Relaxed structures: Cd2PCl

In Cd2PCl, every Cd atom was replaced by Mg or Hg. Each began in the structure of Cd2PCl, and the atoms and the lattice relaxed within its symmetry.

Hg2PCl (P3m1), unstable to distortion according to a learned potential, relaxed in PBEsol (VASP):
{"group": "P3m1", "cell": {"a": 4.28, "c": 7.043}, "sites": [["Cl", "1c", "2/3", "1/3", 0.8659], ["Hg", "1b", "1/3", "2/3", 0.0542], ["Hg", "1c", "2/3", "1/3", 0.4306], ["P", "1b", "1/3", "2/3", 0.3993]]}

Hg2PCl (P3m1), held on the lattice of Cd2PCl, relaxed in PBEsol (VASP):
{"group": "P3m1", "cell": {"a": 4.29, "c": 6.83}, "sites": [["Cl", "1c", "2/3", "1/3", 0.8637], ["Hg", "1b", "1/3", "2/3", 0.0504], ["Hg", "1c", "2/3", "1/3", 0.4312], ["P", "1b", "1/3", "2/3", 0.4048]]}
